Relaxed structures: Zn3S2Se

Films of Zn3S2Se with (11-20) faces were cut to different thicknesses. Each has the bulk's composition, and bare surfaces. Indices refer to the conventional cell of the ordered crystal (P3m1). On the cubic axes of the simpler crystal in which S and Se aren't told apart, (11-20) is of the type {110}. The in-plane lattice was held at the bulk's, and all atoms relaxed.

The (11-20) surface of Zn3S2Se (P3m1), 3.9 Å film, relaxed in r2SCAN (VASP):
12
Lattice="9.497 0 0 0 6.7104 0 0 0 14.9272" pbc="T T F"
Se 0.909 1.295 6.201
S 7.234 3.559 6.42
S 4.09 5.723 6.417
Zn 3.08 0.913 7.127
Zn 9.349 3.211 7.171
Zn 6.203 5.43 7.178
Zn 6.203 2.075 7.749
Zn 3.08 4.268 7.8
Zn 9.349 6.566 7.756
S 7.234 0.204 8.507
S 4.09 2.368 8.511
Se 0.909 4.65 8.726

The (11-20) surface of Zn3S2Se (P3m1), 5.8 Å film, relaxed in r2SCAN (VASP):
18
Lattice="9.497 0 0 0 6.7104 0 0 0 16.8544" pbc="T T F"
Se 0.805 1.108 6.252
S 7.097 3.402 6.422
S 4.035 5.643 6.43
Zn 9.3 3.175 6.827
Zn 3.091 0.936 6.89
Zn 6.228 5.427 6.903
S 7.203 0.148 8.427
Zn 0.064 0.201 8.427
S 4.057 2.356 8.427
Zn 6.42 2.383 8.427
Se 0.889 4.599 8.427
Zn 3.354 4.616 8.427
Zn 3.091 0.936 9.964
Zn 9.3 3.175 10.028
Zn 6.228 5.427 9.951
S 7.097 3.402 10.433
S 4.035 5.643 10.425
Se 0.805 1.108 10.603

The (11-20) surface of Zn3S2Se (P3m1), 7.7 Å film, relaxed in r2SCAN (VASP):
24
Lattice="9.497 0 0 0 6.7104 0 0 0 18.7816" pbc="T T F"
Se 0.821 1.122 6.173
S 7.101 3.399 6.402
S 4.027 5.637 6.414
Zn 9.288 3.132 6.894
Zn 3.059 0.897 6.976
Zn 6.189 5.377 7.004
Zn 9.495 0.135 8.235
Zn 6.385 2.318 8.308
Zn 3.306 4.55 8.309
S 7.163 0.101 8.484
S 4.042 2.315 8.478
Se 0.855 4.568 8.471
Se 0.855 1.212 10.311
S 7.163 3.457 10.298
S 4.042 5.671 10.304
Zn 3.306 1.194 10.473
Zn 9.495 3.49 10.547
Zn 6.385 5.673 10.474
Zn 6.189 2.022 11.778
Zn 3.059 4.253 11.806
Zn 9.288 6.488 11.888
S 7.101 0.044 12.379
S 4.027 2.281 12.368
Se 0.821 4.477 12.608
